Computed properties of Al3AsBi2 (P3m1)

This crystal was built from Al3AsSb2 (P3m1; itself made from AlSb by substitution) by replacing Sb by Bi.

Method
The geometry is from r2SCAN (VASP, 450 eV cutoff) under symmetry constraints. Values from PBEsol (VASP), the machine-learned potential PET-OMat-S and PBEsol+D3(BJ) (GPAW) follow a separate relaxation.

Computing times, on virtual CPUs of a shared Intel Xeon server
Method | k-points | One run
r2SCAN (VASP) | 7×7×3 | not given
PBEsol (VASP) | 7×7×3 | not given
PBEsol+D3(BJ) (GPAW) | 7×7×3 | 43 s on 2 CPUs
rSCAN (GPAW) | 7×7×3 | 2.1 min on 2 CPUs
PET-OMat-S | n/a | under 1 s on 1 CPU
One run is the wall time to compute the 6-atom cell from scratch, at fixed geometry with those k-points, plus any analysis of its bands, orbitals and charges, which differs between methods.

Structure
The crystal is trigonal (P3m1). Its primitive cell in POSCAR format:
Al3AsBi2
1.0
4.3334 0 0
-2.1667 3.7528 0
0 0 10.6462
Al As Bi
3 1 2
Direct
0 0 0.0187
0.6667 0.3333 0.6673
0.3333 0.6667 0.3157
0 0 0.2506
0.6667 0.3333 0.9242
0.3333 0.6667 0.5735

Properties
Formation energy (eV/atom): r2SCAN gives −0.144, PBEsol gives −0.015, PET-OMat-S gives −0.031, PBEsol+D3(BJ) gives 0.058
Volume per atom (Å³): r2SCAN gives 28.86, PBEsol gives 28.75, PET-OMat-S gives 30.01, PBEsol+D3(BJ) gives 27.82
Bulk modulus (GPa): PBEsol gives 50, PET-OMat-S gives 45
Shear modulus (GPa): PBEsol gives 25, PET-OMat-S gives 26
Debye temperature from elasticity (K): PBEsol gives 231, PET-OMat-S gives 236
Highest TO phonon at Γ (cm⁻¹): r2SCAN gives 348, PBEsol gives 340, PET-OMat-S gives 333

It has no band gap in r2SCAN.

Stability
At 0 K, r2SCAN finds no imaginary vibration at the zone centre.